Computed properties of La4Se3S5 (P1)

This crystal was derived from LaSe2 (P21/c) by replacing 62.5% of the Se by S in an ordered pattern.

Structure relaxed by HSE06 in the program VASP. Relaxed separately: r2SCAN (VASP) and the machine-learned potential MACE-MPA-0.

Computing times, on virtual CPUs of a shared Intel Xeon server
Method | k-points | One run
HSE06 (VASP) | 2×3×2 | 10 min on 16 CPUs
r2SCAN (VASP) | 3×6×3 | 4 min on 12 CPUs
revTPSS (VASP) | 3×6×3 | 10 min on 2 CPUs
MS1 (VASP) | 3×6×3 | 7.8 min on 2 CPUs
r2SCANh (VASP) | 2×3×2 | 2.7 min on 16 CPUs
MACE-MPA-0 | n/a | under 1 s on 1 CPU
One run is the wall time to compute the 12-atom cell from scratch, at fixed geometry with those k-points, plus any analysis of its bands, orbitals and charges, which differs between methods. Semilocal runs correct the energies, forces and stresses of HSE06 (VASP) for a coarse k-mesh, and a single run's time leaves them out.

The formation energy's elemental references include the S8 molecule. The HSE06 k-mesh is coarse, which can put its gap about 0.1 eV off.

The crystal is triclinic (P1). Its primitive cell in extended XYZ format, in Å:
12
Lattice="8.3365 -0.0122 0.0011 -0.006 4.1754 -0.0035 -0.0279 -0.007 8.311" pbc="T T T"
S 1.112 3.073 1.041
S 7.186 1.07 7.269
S 1.1 3.186 5.218
S 4.161 1.492 5.074
S 4.187 0.59 0.904
Se 7.208 0.994 3.12
Se 4.14 2.821 3.234
Se 4.094 3.428 7.371
La 1.872 0.865 3.086
La 6.485 3.254 5.27
La 6.489 2.978 1.022
La 1.78 1.186 7.244

At 0 K, MACE-MPA-0 finds no imaginary vibration in a supercell of 24 atoms. Its HSE06 energy of mixing from LaSe2 and LaS2 in the P21/c structure is +13 meV/atom.

Property | Method and value
Band gap (eV) | HSE06 gives 0.93, r2SCAN gives 0.61
Formation energy (eV/atom) | HSE06 gives −2.019, r2SCAN gives −2.106, MACE-MPA-0 gives −1.820
Volume per atom (Å³) | HSE06 gives 24.11, r2SCAN gives 24.38, MACE-MPA-0 gives 24.31
Bulk modulus (GPa) | MACE-MPA-0 gives 70

In HSE06 the gap is indirect; the conduction edge is mainly La d. PBEsol in the program VASP disagrees on the band gap, giving 0.02 eV. Local-orbital vdW-DF-cx in the program SIESTA disagrees on the band gap, giving 0.20 eV. PBEsol in the program GPAW has no result, as it didn't converge within the allowed steps. WC in the program GPAW has no result, as it didn't converge within the allowed steps.